Tetragonal Ta3TiV2C6 from first principles

Ta3TiV2C6 was built from Ta3NbV2C6 (P4mm; itself made from TaC by substitution) by replacing Nb by Ti.

Method
Structure relaxed by r2SCAN in our DFT code. Relaxed separately: the hybrid HSE06 (our DFT code), PBEsol (our DFT code) and the machine-learned potential PET-OMat-S.

Computing times, on virtual CPUs of a shared AMD EPYC server
Method | k-points | One run
r2SCAN (our DFT code) | 10×10×3 | 63 s on 1 CPU
r2SCAN (VASP) | 10×10×3 | not given
PBEsol (our DFT code) | 10×10×3 | 36 s on 1 CPU
OFR2 (VASP) | 10×10×3 | not given
r2SCAN+SOC (our DFT code) | 10×10×3 | 2.4 min on 1 CPU
HSE06 (our DFT code) | 10×10×3 | 71 s on 6 CPUs
PET-OMat-S | n/a | under 1 s on 1 CPU
One run is the wall time to compute the 12-atom cell from scratch, at fixed geometry with those k-points, plus any analysis of its bands, orbitals and charges, which differs between methods.

The formation energy's elemental references include diamond-cubic C. HSE06 tends to make a metal's bands too wide and its moments too large, so a GGA is often nearer to measurement. The density of states is a broadened average over interpolated bands, and can be 20% or more from the value at the Fermi level itself.

Structure
Tetragonal, P4mm (No. 99), with a = 3.089 Å, c = 12.978 Å
C 1a (0, 0, 0.1753), 1b (1/2, 1/2, 0.3372), 1a (0, 0, 0.4914), 1b (1/2, 1/2, 0.6589), 1a (0, 0, 0.8324), 1b (1/2, 1/2, 0.0054)
V 1a (0, 0, 0.3357), 1b (1/2, 1/2, 0.4904)
Ti 1b (1/2, 1/2, 0.1772)
Ta 1a (0, 0, 0.0090), 1a (0, 0, 0.6556), 1b (1/2, 1/2, 0.8316)

Properties
Property | r2SCAN | HSE06 | PBEsol | PET-OMat-S
Formation energy (eV/atom) | −0.719 | −0.697 | −0.645 | −0.611
Volume per atom (Å³) | 10.32 | 10.17 | 10.14 | 10.44
Bulk modulus (GPa) | n/a | n/a | 320 | 292
Density of states within 0.4 eV of E_F (states/eV per atom) | 0.43 | 0.34 | 0.44 | n/a
Shear modulus (GPa) | n/a | n/a | 226 | 183
Debye temperature from elasticity (K) | n/a | n/a | 708 | 641
Highest phonon at Γ (cm⁻¹) | n/a | n/a | 733 | 703

It has no band gap in r2SCAN, and the states at the Fermi level are mainly V d and Ta d. It has none in HSE06 either.

Stability
At 0 K, PBEsol finds an imaginary vibration in a supercell of 384 atoms, which may only come from too few k-points.